Relaxed structures: NiAuSi4

In NiAuSi4 at 6 GPa, every Au atom was replaced by Cu, Ag or Hg. Each began in the structure of NiAuSi4, and the atoms and the lattice relaxed at 6 GPa within its symmetry.

NiCuSi4 (P4/mmm), at 6 GPa, relaxed in PBE (GPAW):
{"group": "P4/mmm", "cell": {"a": 3.81, "c": 5.694}, "sites": [["Cu", "1a", 0, 0, 0], ["Ni", "1d", 0.5, 0.5, 0.5], ["Si", "4i", 0, 0.5, 0.2594]]}

NiAgSi4 (P4/mmm), at 6 GPa, relaxed in PBE (GPAW):
{"group": "P4/mmm", "cell": {"a": 3.722, "c": 6.579}, "sites": [["Ag", "1a", 0, 0, 0], ["Ni", "1d", 0.5, 0.5, 0.5], ["Si", "4i", 0, 0.5, 0.2846]]}

NiHgSi4 (P4/mmm), at 6 GPa, relaxed in PBE (GPAW):
{"group": "P4/mmm", "cell": {"a": 3.612, "c": 7.445}, "sites": [["Hg", "1a", 0, 0, 0], ["Ni", "1d", 0.5, 0.5, 0.5], ["Si", "4i", 0, 0.5, 0.3001]]}
